Relaxed structures: WSe2

The amount of Nb in a sheet of WSe2 was varied, by putting it in place of one W atom in cells of 48, 27 and 12 atoms. In each cell the atoms and the in-plane lattice relaxed.

Nb substituting for W in a sheet of WSe2, 6.25% Nb, relaxed in LDA:
48
Lattice="13.0154 0 0 -6.5077 11.2717 0 0 0 16.3581" pbc="T T F"
Se 1.66 0.92 6.502
Se 4.89 0.937 6.507
Se 8.126 0.937 6.507
Se 11.355 0.92 6.502
Se 0 3.796 6.502
Se 3.246 3.753 6.517
Se 6.508 3.757 6.522
Se 9.769 3.753 6.517
Se -1.629 6.584 6.507
Se 1.629 6.584 6.507
Se 4.88 6.575 6.522
Se 8.135 6.575 6.522
Se -3.247 9.387 6.507
Se 0 9.393 6.527
Se 3.247 9.387 6.507
Se 6.508 9.402 6.517
Nb 0 1.879 8.179
W 3.278 1.872 8.179
W 6.508 1.869 8.179
W 9.737 1.872 8.179
W -1.634 4.721 8.179
W 1.634 4.721 8.179
W 4.871 4.691 8.179
W 8.145 4.691 8.179
W -3.245 7.519 8.179
W 0 7.501 8.179
W 3.245 7.519 8.179
W 6.508 7.526 8.179
W -4.863 10.314 8.179
W -1.639 10.339 8.179
W 1.639 10.339 8.179
W 4.863 10.314 8.179
Se 3.246 3.753 9.842
Se 6.508 3.757 9.836
Se 9.769 3.753 9.842
Se 4.88 6.575 9.836
Se 8.135 6.575 9.836
Se 0 9.393 9.831
Se 6.508 9.402 9.842
Se 1.66 0.92 9.856
Se 4.89 0.937 9.851
Se 8.126 0.937 9.851
Se 11.355 0.92 9.856
Se 0 3.796 9.856
Se -1.629 6.584 9.851
Se 1.629 6.584 9.851
Se -3.247 9.387 9.851
Se 3.247 9.387 9.851

Nb substituting for W in a sheet of WSe2, 11.1% Nb, spin-polarized, relaxed in LDA:
27
Lattice="9.7777 0 0 -4.8889 8.4678 0 0 0 16.3581" pbc="T T F"
Se 1.658 0.924 6.498
Se 4.889 0.938 6.513
Se 8.119 0.924 6.498
Se 0 3.797 6.498
Se 3.257 3.762 6.521
Se 6.521 3.762 6.521
Se -1.627 6.588 6.513
Se 1.627 6.588 6.513
Se 4.889 6.589 6.521
Nb 0 1.882 8.179
W 3.269 1.876 8.179
W 6.508 1.876 8.179
W -1.63 4.716 8.179
W 1.63 4.716 8.179
W 4.889 4.704 8.179
W -3.249 7.521 8.179
W 0 7.527 8.179
W 3.249 7.521 8.179
Se 4.889 0.938 9.845
Se 3.257 3.762 9.837
Se 6.521 3.762 9.837
Se -1.627 6.588 9.845
Se 1.627 6.588 9.845
Se 4.889 6.589 9.837
Se 1.658 0.924 9.86
Se 8.119 0.924 9.86
Se 0 3.797 9.86

Nb substituting for W in a sheet of WSe2, 25% Nb, relaxed in LDA:
12
Lattice="6.5485 0 0 -3.2742 5.6711 0 0 0 16.3581" pbc="T T F"
Se 1.657 0.934 6.495
Se 4.892 0.934 6.495
Se 0 3.804 6.495
Se 3.274 3.781 6.537
Nb 0 1.89 8.179
W 3.274 1.871 8.179
W -1.62 4.736 8.179
W 1.62 4.736 8.179
Se 3.274 3.781 9.821
Se 1.657 0.934 9.863
Se 4.892 0.934 9.863
Se 0 3.804 9.863
